Relaxed structures: CoSb2

Films of CoSb2 with (001) faces were cut to different thicknesses. Each has the bulk's composition, and bare surfaces. The in-plane lattice was held at the bulk's, and all atoms relaxed.

CoSb2 (P21/c), relaxed in LDA (SIESTA):
{"group": "P2_1/c", "cell": {"a": 6.432, "b": 6.307, "c": 6.469, "beta": 117.16}, "sites": [["Co", "4e", 0.2711, 0.0013, 0.2837], ["Sb", "4e", 0.1458, 0.1414, 0.8706], ["Sb", "4e", 0.3487, 0.6455, 0.167]]}

The (001) surface of CoSb2 (P21/c), 5.8 Å film, relaxed in PBEsol (VASP):
12
Lattice="6.4384 0 0 0 6.3219 0 0 0 17.2704" pbc="T T F"
Sb 1.967 4.142 6.921
Sb 5.186 5.341 6.921
Sb 3.14 0.998 7.487
Sb 6.359 2.163 7.487
Co 4.138 3.263 7.519
Co 0.919 6.219 7.519
Co 2.561 0.103 9.751
Co 5.781 3.058 9.751
Sb 3.56 4.159 9.783
Sb 0.341 5.324 9.783
Sb 4.733 0.981 10.349
Sb 1.513 2.18 10.35

The (001) surface of CoSb2 (P21/c), 5.8 Å film, relaxed in LDA (SIESTA):
12
Lattice="6.4309 0 0 0 6.3073 0 0 0 17.2704" pbc="T T F"
Sb 2.004 4.138 6.883
Sb 5.22 5.323 6.883
Sb 3.177 0.987 7.499
Sb 6.393 2.167 7.499
Co 4.164 3.255 7.531
Co 0.949 6.206 7.531
Co 2.528 0.101 9.74
Co 5.743 3.053 9.74
Sb 3.515 4.14 9.771
Sb 0.299 5.321 9.771
Sb 4.688 0.984 10.388
Sb 1.472 2.17 10.388

The (001) surface of CoSb2 (P21/c), 8.6 Å film, relaxed in PBEsol (VASP):
18
Lattice="6.4384 0 0 0 6.3219 0 0 0 20.1521" pbc="T T F"
Sb 5.16 5.381 6.729
Sb 1.836 4.137 6.807
Co 4.057 3.238 7.18
Sb 3.122 0.968 7.496
Co 0.868 6.264 7.521
Sb 6.271 2.254 7.788
Sb 3.687 4.072 9.466
Sb 0.302 5.349 9.685
Co 2.591 6.301 9.811
Co 5.849 3.14 10.341
Sb 1.699 2.188 10.467
Sb 4.754 0.911 10.686
Sb 2.169 5.415 12.364
Co 1.134 3.103 12.631
Sb 5.318 4.129 12.657
Co 4.383 0.077 12.972
Sb 0.166 0.976 13.346
Sb 3.28 2.221 13.423

The (001) surface of CoSb2 (P21/c), 8.6 Å film, relaxed in LDA (SIESTA) (doubtful):
18
Lattice="6.4309 0 0 0 6.3073 0 0 0 20.1521" pbc="T T F"
Sb 2.225 4.106 6.762
Sb 5.44 5.362 6.761
Co 4.413 3.235 7.546
Co 1.198 6.234 7.546
Sb 3.434 0.926 7.66
Sb 0.219 2.235 7.66
Sb 3.57 4.115 9.622
Sb 0.355 5.352 9.621
Co 2.607 0.003 10.076
Co 5.823 3.157 10.076
Sb 4.86 0.961 10.53
Sb 1.644 2.199 10.531
Sb 4.996 4.08 12.492
Sb 1.781 5.388 12.492
Co 4.017 0.081 12.606
Co 0.802 3.08 12.606
Sb 6.205 0.953 13.39
Sb 2.99 2.209 13.391

The (001) surface of CoSb2 (P21/c), 11.5 Å film, relaxed in PBEsol (VASP):
24
Lattice="6.4384 0 0 0 6.3219 0 0 0 23.0338" pbc="T T F"
Sb 5.155 5.413 6.737
Sb 1.845 4.165 6.815
Co 4.064 3.265 7.205
Sb 3.122 1 7.535
Co 0.874 6.29 7.516
Sb 6.281 2.27 7.776
Sb 3.65 4.096 9.479
Sb 0.264 5.376 9.655
Co 2.569 0.018 9.846
Co 5.839 3.139 10.286
Sb 1.687 2.241 10.502
Sb 4.761 0.89 10.767
Sb 2.2 5.431 12.267
Sb 5.274 4.08 12.532
Co 1.123 3.183 12.748
Co 4.392 6.304 13.188
Sb 0.259 0.946 13.379
Sb 3.311 2.226 13.555
Sb 0.681 4.051 15.258
Co 6.088 0.032 15.518
Sb 3.839 5.322 15.499
Co 2.897 3.057 15.829
Sb 5.116 2.157 16.218
Sb 1.806 0.909 16.296

The (001) surface of CoSb2 (P21/c), 11.5 Å film, relaxed in LDA (SIESTA) (doubtful):
24
Lattice="6.4309 0 0 0 6.3073 0 0 0 23.0338" pbc="T T F"
Sb 2.047 4.106 6.753
Sb 5.263 5.351 6.752
Co 4.239 3.222 7.475
Co 1.023 6.235 7.479
Sb 3.255 0.941 7.657
Sb 0.039 2.21 7.661
Sb 3.433 4.1 9.571
Sb 0.215 5.359 9.576
Co 2.466 0.036 9.95
Co 5.681 3.117 9.957
Sb 4.731 0.89 10.679
Sb 1.518 2.262 10.673
Sb 5.435 4.045 12.361
Sb 2.222 5.417 12.355
Co 1.272 3.19 13.077
Co 4.487 6.271 13.084
Sb 0.307 0.948 13.458
Sb 3.52 2.207 13.463
Sb 0.483 4.097 15.373
Sb 3.698 5.366 15.377
Co 5.93 0.072 15.555
Co 2.714 3.085 15.559
Sb 1.69 0.956 16.281
Sb 4.906 2.201 16.281
